ZrSnSe2S2 (Pm)

ZrSnSe2S2 was built from ZrSnS4 (P2/m; itself made from SnSe2 by substitution) by making a 1 + 1 superlattice of S and Se (100) planes ({0001} on the underlying hexagonal axes).

Method
Structure relaxed by PBE+D3(BJ) in the program VASP.

Computing times, on virtual CPUs of a shared server
Method | k-points | One run
PBE+D3(BJ) (VASP) | 11×7×6 | 4.6 min on 1 CPU
One run is the wall time to compute the 6-atom cell from scratch, at fixed geometry with those k-points, plus any analysis of its bands, orbitals and charges, which differs between methods.

The density of states is a broadened average over interpolated bands, and can be 20% or more from the value at the Fermi level itself. The formation energy's elemental references include the S8 molecule.

Properties
Method | Formation energy (eV/atom) | Volume per atom (Å³) | Density of states within 0.4 eV of E_F (states/eV per atom)
PBE+D3(BJ) | −0.913 | 24.04 | 0.18

It has no band gap in PBE+D3(BJ).

Structure
data_ZrSnSe2S2
_symmetry_space_group_name_H-M 'Pm'
_symmetry_Int_Tables_number 6
_cell_length_a 5.94
_cell_length_b 3.7
_cell_length_c 6.565
_cell_angle_alpha 90
_cell_angle_beta 91.41
_cell_angle_gamma 90
loop_
_atom_site_label
_atom_site_fract_x
_atom_site_fract_y
_atom_site_fract_z
Se1 0.7366 0.5 0.811
S1 0.2556 0 0.675
Se2 0.7391 0 0.3495
S2 0.2458 0.5 0.1579
Zr1 0.0449 0.5 0.496
Sn1 0.978 0 0.0105